Relaxed structures: W3MoSe8

In W3MoSe8, one Se atom in 24 (site 1 of 4) was replaced by As or I. All runs used one cell of 36 atoms, in which the atoms and the lattice relaxed.

As substituting for Se (site 1 of 4) in W3MoSe8 (P-6m2), 1 in 24, spin-polarized, relaxed in PBE+D3(BJ) (GPAW):
{"group": "P31m", "cell": {"a": 5.682, "c": 25.296}, "sites": [["As", "1a", 0, 0, 0.068], ["Mo", "3c", 0, 0.6668, 0.0016], ["Se", "1a", 0, 0, 0.433], ["Se", "1a", 0, 0, 0.5662], ["Se", "1a", 0, 0, 0.9359], ["Se", "2b", "1/3", "2/3", 0.0671], ["Se", "2b", "1/3", "2/3", 0.433], ["Se", "2b", "1/3", "2/3", 0.5662], ["Se", "2b", "1/3", "2/3", 0.9352], ["Se", "3c", 0, 0.6662, 0.3139], ["Se", "3c", 0, 0.6666, 0.6851], ["Se", "3c", 0, 0.6668, 0.8181], ["Se", "3c", 0, 0.6684, 0.1808], ["W", "1a", 0, 0, 0.2475], ["W", "1a", 0, 0, 0.7516], ["W", "2b", "1/3", "2/3", 0.2472], ["W", "2b", "1/3", "2/3", 0.7516], ["W", "3c", 0, 0.6667, 0.4996]]}

I substituting for Se (site 1 of 4) in W3MoSe8 (P-6m2), 1 in 24, spin-polarized, relaxed in PBE+D3(BJ) (GPAW):
{"group": "P31m", "cell": {"a": 5.683, "c": 25.731}, "sites": [["I", "1a", 0, 0, 0.0729], ["Mo", "3c", 0, 0.6571, 0.9961], ["Se", "1a", 0, 0, 0.4353], ["Se", "1a", 0, 0, 0.5662], ["Se", "1a", 0, 0, 0.933], ["Se", "2b", "1/3", "2/3", 0.0626], ["Se", "2b", "1/3", "2/3", 0.4353], ["Se", "2b", "1/3", "2/3", 0.5662], ["Se", "2b", "1/3", "2/3", 0.9302], ["Se", "3c", 0, 0.6648, 0.1872], ["Se", "3c", 0, 0.6666, 0.6833], ["Se", "3c", 0, 0.667, 0.8142], ["Se", "3c", 0, 0.6671, 0.3182], ["W", "1a", 0, 0, 0.2525], ["W", "1a", 0, 0, 0.7487], ["W", "2b", "1/3", "2/3", 0.2528], ["W", "2b", "1/3", "2/3", 0.7488], ["W", "3c", 0, 0.6667, 0.5007]]}
